Computed properties of MgCdZnS3 (P-3m1)

MgCdZnS3 was built from MgCdZnO3 (P-3m1; itself made from MgZn2O3 by substitution) by replacing O by S.

Method
The geometry is from r2SCAN (our DFT code, 500 eV cutoff) under symmetry constraints. Values from the hybrid HSE06 (our DFT code) and PBEsol (our DFT code) follow a separate relaxation.

Computing times, on virtual CPUs of a shared AMD EPYC server
Method | k-points | One run
r2SCAN (our DFT code) | 7×7×1 | 28 s on 1 CPU
PBEsol (our DFT code) | 7×7×1 | 22 s on 1 CPU
r2SCAN+D4 (our DFT code) | 7×7×1 | 12 s on 1 CPU
B3LYP (VASP) | 4×4×1 | not given
HSE06 (our DFT code) | 4×4×1 | 36 s on 1 CPU
One run is the wall time to compute the 12-atom cell from scratch, at fixed geometry with those k-points, plus any analysis of its bands, orbitals and charges, which differs between methods. Semilocal runs correct the energies, forces and stresses of B3LYP (VASP) and HSE06 (our DFT code) for a coarse k-mesh, and a single run's time leaves them out.

A machine-learned potential finds that this structure, once disturbed, distorts and gains at least 42 meV per atom. The formation energy's elemental references include the S8 molecule. The HSE06 k-mesh is coarse, which can put its gap about 0.05 eV off.

Structure
data_MgCdZnS3
_symmetry_space_group_name_H-M 'P-3m1'
_symmetry_Int_Tables_number 164
_cell_length_a 3.705
_cell_length_b 3.705
_cell_length_c 18.219
_cell_angle_alpha 90
_cell_angle_beta 90
_cell_angle_gamma 120
loop_
_atom_site_label
_atom_site_fract_x
_atom_site_fract_y
_atom_site_fract_z
S1 0.3333 0.6667 0.0826
S2 0.6667 0.3333 0.4187
S3 0 0 0.2377
Mg1 0 0 0
Mg2 0 0 0.5
Zn1 0.6667 0.3333 0.1608
Cd1 0.3333 0.6667 0.3285

Stability
At 0 K, r2SCAN finds no imaginary vibration at the zone centre, though vdW-DF2 in the program VASP finds it unstable, with imaginary vibration at the zone centre (down to 79i cm⁻¹).

Properties
Property | Method and value
Band gap (eV) | r2SCAN gives 1.29, HSE06 gives 1.81, PBEsol gives 0.71
Formation energy (eV/atom) | r2SCAN gives −1.022, HSE06 gives −0.948, PBEsol gives −0.853
Volume per atom (Å³) | r2SCAN gives 18.04, HSE06 gives 18.06, PBEsol gives 17.63
Mean static permittivity | r2SCAN gives 36.5

In r2SCAN the gap is indirect; the valence edge is mainly S p; the conduction edge is mainly Zn s and Cd s. VdW-DF2 in the program VASP disagrees on the volume per atom, giving 19.90 Å³.